Computed properties of K3F2Br (Immm)

The starting structure is a calculated one from the Alexandria database (agm005594259).

Method
Structure relaxed by r2SCAN in our DFT code. Relaxed separately: the hybrid HSE06 (our DFT code), PBEsol (our DFT code) and the machine-learned potential SevenNet-0.

Computing times, on virtual CPUs of a shared AMD EPYC server
Method | k-points | One run
r2SCAN (our DFT code) | 6×6×6 | 46 s on 1 CPU
PBEsol (our DFT code) | 6×6×6 | 21 s on 1 CPU
r2SCAN+rVV10 (our DFT code) | 6×6×6 | 18 s on 1 CPU
DD-r2SCANH (VASP) | 4×4×4 | not given
HSE06 (our DFT code) | 4×4×4 | 40 s on 1 CPU
SevenNet-0 | n/a | under 1 s on 1 CPU
One run is the wall time to compute the 6-atom cell from scratch, at fixed geometry with those k-points, plus any analysis of its bands, orbitals and charges, which differs between methods. One run of DD-r2SCANH (VASP) leaves out the run for its permittivity. Semilocal runs correct the energies, forces and stresses of HSE06 (our DFT code) for a coarse k-mesh, and a single run's time leaves them out.

The formation energy's elemental references include the Br2 molecule. The HSE06 k-mesh is coarse, which can put its gap about 0.05 eV off.

Structure
data_K3F2Br
_symmetry_space_group_name_H-M 'Immm'
_symmetry_Int_Tables_number 71
_cell_length_a 4.31
_cell_length_b 5.237
_cell_length_c 13.402
_cell_angle_alpha 90
_cell_angle_beta 90
_cell_angle_gamma 90
loop_
_atom_site_label
_atom_site_fract_x
_atom_site_fract_y
_atom_site_fract_z
F1 0 0 0.1902
K1 0 0 0
K2 0 0.5 0.2033
Br1 0 0 0.5

Properties
Property | r2SCAN | HSE06 | PBEsol | SevenNet-0
Band gap (eV) | 5.31 | 5.84 | 4.63 | n/a
Formation energy (eV/atom) | −2.620 | −2.485 | −2.409 | −2.422
Volume per atom (Å³) | 25.21 | 25.92 | 24.85 | 26.54
Mean static permittivity | 5.2 | n/a | 5.8 | n/a
Bulk modulus (GPa) | n/a | 21 | 22 | 21
Harmonic-mean electron mass (m_e) | 0.478 | 0.474 | 0.461 | n/a
Long-wavelength refractive index | 1.46 | n/a | 1.50 | n/a
Shear modulus (GPa) | n/a | 10 | 11 | 10
Debye temperature from elasticity (K) | n/a | 229 | 232 | 227
Highest TO phonon at Γ (cm⁻¹) | 234 | 220 | 224 | 215

In r2SCAN the gap is direct; the valence edge is mainly Br p; the conduction edge is mainly K s. The hybrid DD-r2SCANH in the program VASP disagrees on the band gap, giving 8.45 eV.

Stability
At 0 K, r2SCAN finds no imaginary vibration at the zone centre.